Crystal record: Pb3Hg2S4Te (R3m)

The starting structure is that of PbS (Fm-3m), with 2/5 of the Pb replaced by Hg and 1/5 of the S replaced by Te in one ordered arrangement.

Structure relaxed by r2SCAN in the program VASP. Also run on that structure: the hybrid HSE06 (VASP). Relaxed separately: PBEsol (Quantum ESPRESSO).

Computing times, on virtual CPUs of a shared AMD EPYC server
Method | k-points | One run
r2SCAN (VASP) | 8×8×8 | not given
PBEsol (Quantum ESPRESSO) | 8×8×8 | 7.2 min on 16 CPUs
SCAN (VASP) | 8×8×8 | not given
TM (VASP) | 8×8×8 | not given
HSE06 (VASP) | 8×8×8 | not given
One run is the wall time to compute the 10-atom cell from scratch, at fixed geometry with those k-points, plus any analysis of its bands, orbitals and charges, which differs between methods. HSE06 (VASP) takes its exact exchange from every second k-point along each axis.

A machine-learned potential finds that this structure, once disturbed, distorts and gains at least 70 meV per atom. Spin-orbit coupling is left out of the properties listed below, though the crystal holds Hg, Pb and Te. The formation energy's elemental references include the S8 molecule. The density of states is a broadened average over interpolated bands, and can be 20% or more from the value at the Fermi level itself.

Property | Method and value
Band gap (eV) | r2SCAN gives 0.03, HSE06 gives 0.32, PBEsol gives 0.00
Formation energy (eV/atom) | r2SCAN gives −0.375, PBEsol gives −0.317
Volume per atom (Å³) | r2SCAN gives 25.77, PBEsol gives 24.73
Density of states at E_F (states/eV per atom) | PBEsol gives 0.10

At 0 K, the machine-learned potential PET-MAD-S 1.6 finds it unstable, with imaginary vibration at the zone centre (down to 100i cm⁻¹).

{"space_group": "R3m (No. 160, hexagonal axes)", "abc_angstrom": [4.189, 4.189, 50.873], "angles": [90, 90, 120], "sites": [["S", "3a", 0, 0, 0.7018], ["S", "3a", 0, 0, 0.1032], ["S", "3a", 0, 0, 0.5039], ["S", "3a", 0, 0, 0.8955], ["Te", "3a", 0, 0, 0.2936], ["Hg", "3a", 0, 0, 0.2006], ["Hg", "3a", 0, 0, 0.5921], ["Pb", "3a", 0, 0, 0.0015], ["Pb", "3a", 0, 0, 0.4031], ["Pb", "3a", 0, 0, 0.8048]]}